Relaxed structures: PtNi3

In PtNi3, every Ni atom was replaced by Co, Ru or Pd. Each began in the structure of PtNi3, and the atoms and the lattice relaxed within its symmetry.

PtNi3 (Pm-3m), spin-polarized, relaxed in rSCAN (VASP):
{"group": "Pm-3m", "cell": {"a": 3.621}, "sites": [["Ni", "3c", 0, 0.5, 0.5], ["Pt", "1a", 0, 0, 0]]}

PtCo3 (Pm-3m), spin-polarized, relaxed in r2SCAN (our DFT code):
{"group": "Pm-3m", "cell": {"a": 3.653}, "sites": [["Co", "3c", 0, 0.5, 0.5], ["Pt", "1a", 0, 0, 0]]}

PtCo3 (Pm-3m), spin-polarized, relaxed in rSCAN (VASP):
{"group": "Pm-3m", "cell": {"a": 3.649}, "sites": [["Co", "3c", 0, 0.5, 0.5], ["Pt", "1a", 0, 0, 0]]}

PtCo3 (Pm-3m), spin-polarized, relaxed in HSE06 (our DFT code):
{"group": "Pm-3m", "cell": {"a": 3.725}, "sites": [["Co", "3c", 0, 0.5, 0.5], ["Pt", "1a", 0, 0, 0]]}

PtCo3 (Pm-3m), spin-polarized, relaxed in WC (SIESTA):
{"group": "Pm-3m", "cell": {"a": 3.61}, "sites": [["Co", "3c", 0, 0.5, 0.5], ["Pt", "1a", 0, 0, 0]]}

PtRu3 (Pm-3m), relaxed in rSCAN (VASP):
{"group": "Pm-3m", "cell": {"a": 3.818}, "sites": [["Pt", "1a", 0, 0, 0], ["Ru", "3c", 0, 0.5, 0.5]]}

PtRu3 (Pm-3m), relaxed in HSE06 (our DFT code):
{"group": "Pm-3m", "cell": {"a": 3.793}, "sites": [["Pt", "1a", 0, 0, 0], ["Ru", "3c", 0, 0.5, 0.5]]}

PtPd3 (Pm-3m), relaxed in rSCAN (VASP):
{"group": "Pm-3m", "cell": {"a": 3.913}, "sites": [["Pd", "3c", 0, 0.5, 0.5], ["Pt", "1a", 0, 0, 0]]}

PtPd3 (Pm-3m), held on the lattice of PtNi3, relaxed in r2SCAN (our DFT code):
{"group": "Pm-3m", "cell": {"a": 3.623}, "sites": [["Pd", "3c", 0, 0.5, 0.5], ["Pt", "1a", 0, 0, 0]]}

PtPd3 (Pm-3m), held on the lattice of PtNi3, relaxed in PBEsol (VASP):
{"group": "Pm-3m", "cell": {"a": 3.599}, "sites": [["Pd", "3c", 0, 0.5, 0.5], ["Pt", "1a", 0, 0, 0]]}

PtPd3 (Pm-3m), held on the lattice of PtNi3, relaxed in LDA (our DFT code):
{"group": "Pm-3m", "cell": {"a": 3.564}, "sites": [["Pd", "3c", 0, 0.5, 0.5], ["Pt", "1a", 0, 0, 0]]}

PtPd3 (Pm-3m), held on the lattice of PtNi3, relaxed in rSCAN (VASP):
{"group": "Pm-3m", "cell": {"a": 3.62}, "sites": [["Pd", "3c", 0, 0.5, 0.5], ["Pt", "1a", 0, 0, 0]]}

PtPd3 (Pm-3m), held on the lattice of PtNi3, relaxed in HSE06 (our DFT code):
{"group": "Pm-3m", "cell": {"a": 3.7}, "sites": [["Pd", "3c", 0, 0.5, 0.5], ["Pt", "1a", 0, 0, 0]]}
